Relaxed structures: InGa2P2Sb

Films of InGa2P2Sb with (11-20) faces were cut to different thicknesses. Each has the bulk's composition, and bare surfaces. Indices refer to the conventional cell of the ordered crystal (P3m1). The in-plane lattice was held at the bulk's, and all atoms relaxed.

The (11-20) surface of InGa2P2Sb (P3m1), 4.1 Å film, relaxed in PBEsol (VASP):
12
Lattice="10.2754 0 0 0 7.0363 0 0 0 15.0307" pbc="T T F"
Sb 9.141 5.725 5.86
P 5.816 1.05 6.513
P 2.591 3.231 6.48
In 0.209 3.682 7.246
Ga 6.856 6.095 7.163
Ga 3.645 1.326 7.321
Ga 3.645 4.844 7.71
In 0.209 0.164 7.785
Ga 6.856 2.576 7.867
P 5.816 4.569 8.517
P 2.591 6.749 8.551
Sb 9.141 2.207 9.171

The (11-20) surface of InGa2P2Sb (P3m1), 6.1 Å film, relaxed in PBEsol (VASP):
18
Lattice="10.2754 0 0 0 7.0363 0 0 0 17.0614" pbc="T T F"
Sb 9.257 6.034 5.91
P 5.856 1.127 6.448
P 2.831 3.473 6.437
In 0.308 3.695 6.662
Ga 6.796 6.055 6.942
Ga 3.604 1.339 7.016
Ga 6.47 2.163 8.531
Sb 9.152 2.201 8.531
Ga 3.419 4.508 8.531
P 5.85 4.537 8.531
In 10.259 6.682 8.531
P 2.594 6.823 8.531
Ga 3.604 1.339 10.045
Ga 6.796 6.055 10.119
In 0.308 3.695 10.4
P 5.856 1.127 10.613
P 2.831 3.473 10.624
Sb 9.257 6.034 11.152

The (11-20) surface of InGa2P2Sb (P3m1), 8.1 Å film, relaxed in PBEsol (VASP):
24
Lattice="10.2754 0 0 0 7.0363 0 0 0 19.0921" pbc="T T F"
Sb 9.17 5.957 5.705
P 5.906 1.158 6.548
P 2.826 3.464 6.489
In 0.306 3.775 6.725
Ga 6.836 6.079 7.05
Ga 3.676 1.38 7.177
In 0.091 6.844 8.135
Ga 6.576 2.27 8.528
Ga 3.421 4.58 8.488
Sb 9.234 2.281 8.611
P 5.833 4.586 8.592
P 2.639 6.88 8.59
P 5.833 1.068 10.5
P 2.639 3.362 10.502
Sb 9.234 5.799 10.482
Ga 3.421 1.061 10.604
Ga 6.576 5.788 10.564
In 0.091 3.326 10.957
Ga 3.676 4.898 11.915
Ga 6.836 2.561 12.042
In 0.306 0.256 12.367
P 5.906 4.676 12.544
P 2.826 6.982 12.603
Sb 9.17 2.439 13.387
